Relaxed structures: TaNbW2Mo2

Biaxial strain was applied to TaNbW2Mo2 in the (100) plane. Positive strain is tensile. Indices refer to the conventional cell of the ordered crystal (Amm2). The atoms and the rest of the lattice relaxed, so that the only stress is the imposed one.

TaNbW2Mo2 (Amm2), -1.6% biaxial strain in the (100) plane, relaxed in PBEsol (VASP):
{"group": "Amm2", "cell": {"a": 3.216, "b": 4.448, "c": 13.245}, "sites": [["Mo", "2a", 0, 0, 0.0017], ["Mo", "2b", 0.5, 0, 0.5026], ["Nb", "2b", 0.5, 0, 0.8338], ["Ta", "2a", 0, 0, 0.3338], ["W", "2a", 0, 0, 0.6645], ["W", "2b", 0.5, 0, 0.1636]]}

TaNbW2Mo2 (Amm2), -0.8% biaxial strain in the (100) plane, relaxed in PBEsol (VASP):
{"group": "Amm2", "cell": {"a": 3.195, "b": 4.484, "c": 13.353}, "sites": [["Mo", "2a", 0, 0, 0.0018], ["Mo", "2b", 0.5, 0, 0.5027], ["Nb", "2b", 0.5, 0, 0.8338], ["Ta", "2a", 0, 0, 0.3337], ["W", "2a", 0, 0, 0.6644], ["W", "2b", 0.5, 0, 0.1636]]}

TaNbW2Mo2 (Amm2), +0.8% biaxial strain in the (100) plane, relaxed in PBEsol (VASP):
{"group": "Amm2", "cell": {"a": 3.157, "b": 4.557, "c": 13.568}, "sites": [["Mo", "2a", 0, 0, 0.0022], ["Mo", "2b", 0.5, 0, 0.5029], ["Nb", "2b", 0.5, 0, 0.8337], ["Ta", "2a", 0, 0, 0.3337], ["W", "2a", 0, 0, 0.6641], ["W", "2b", 0.5, 0, 0.1634]]}

TaNbW2Mo2 (Amm2), +1.6% biaxial strain in the (100) plane, relaxed in PBEsol (VASP):
{"group": "Amm2", "cell": {"a": 3.139, "b": 4.593, "c": 13.676}, "sites": [["Mo", "2a", 0, 0, 0.0024], ["Mo", "2b", 0.5, 0, 0.503], ["Nb", "2b", 0.5, 0, 0.8337], ["Ta", "2a", 0, 0, 0.3337], ["W", "2a", 0, 0, 0.664], ["W", "2b", 0.5, 0, 0.1633]]}

TaNbW2Mo2 (Amm2), +1.6% biaxial strain in the (100) plane, other dimensions held, relaxed in PBEsol (VASP):
{"group": "Amm2", "cell": {"a": 3.175, "b": 4.593, "c": 13.676}, "sites": [["Mo", "2a", 0, 0, 0.0024], ["Mo", "2b", 0.5, 0, 0.5031], ["Nb", "2b", 0.5, 0, 0.8337], ["Ta", "2a", 0, 0, 0.3336], ["W", "2a", 0, 0, 0.6639], ["W", "2b", 0.5, 0, 0.1633]]}
